TiTa4Mo5 (P4/mmm)

The starting structure is a calculated one from the Alexandria database (agm003638634).

We optimised the atoms and lattice with plane-wave r2SCAN in our DFT code, keeping the symmetry. We then ran the hybrid HSE06 (our DFT code) on the result. For comparison we relaxed it with PBEsol (our DFT code) and the machine-learned potential PET-OMAD-S.

Computing times, on virtual CPUs of a shared AMD EPYC server
Method | k-points | One run
r2SCAN (our DFT code) | 10×10×2 | 70 s on 1 CPU
r2SCAN (VASP) | 10×10×2 | not given
PBEsol (our DFT code) | 10×10×2 | 43 s on 1 CPU
r2SCAN+D3(BJ)-ATM (our DFT code) | 10×10×2 | 45 s on 1 CPU
HSE06 (our DFT code) | 10×10×2 | 64 s on 6 CPUs
HISS (our DFT code) | 10×10×2 | 78 s on 6 CPUs
PET-OMAD-S | n/a | under 1 s on 1 CPU
One run is the wall time to compute the 10-atom cell from scratch, at fixed geometry with those k-points, plus any analysis of its bands, orbitals and charges, which differs between methods.

HSE06 tends to make a metal's bands too wide and its moments too large, so a GGA is often nearer to measurement. The density of states is a broadened average over interpolated bands, and can be 20% or more from the value at the Fermi level itself.

The crystal is tetragonal (P4/mmm). Its primitive cell in POSCAR format:
TiTa4Mo5
1.0
3.2078 0 0
0 3.2078 0
0 0 15.995
Ti Mo Ta
1 5 4
Direct
0 0 0
0.5 0.5 0.5
0.5 0.5 0.0981
0.5 0.5 0.9019
0.5 0.5 0.2984
0.5 0.5 0.7016
0 0 0.1979
0 0 0.8021
0 0 0.3994
0 0 0.6006

Property | r2SCAN | HSE06 | PBEsol | PET-OMAD-S
Formation energy (eV/atom) | −0.156 | n/a | −0.159 | −0.142
Volume per atom (Å³) | 16.46 | n/a | 16.12 | 16.12
Bulk modulus (GPa) | n/a | n/a | 232 | 202
Density of states at E_F (states/eV per atom) | 0.89 | 0.79 | 0.86 | n/a
Shear modulus (GPa) | n/a | n/a | 64 | 42
Debye temperature from elasticity (K) | n/a | n/a | 296 | 241
Highest phonon at Γ (cm⁻¹) | n/a | n/a | 272 | 264

It has no band gap in r2SCAN, and the states at the Fermi level are mainly Mo d and Ta d. It has none in HSE06 or HISS either. The force field EAM disagrees on the shear modulus, giving 86 GPa.

At 0 K, PBEsol finds no imaginary vibration at the zone centre.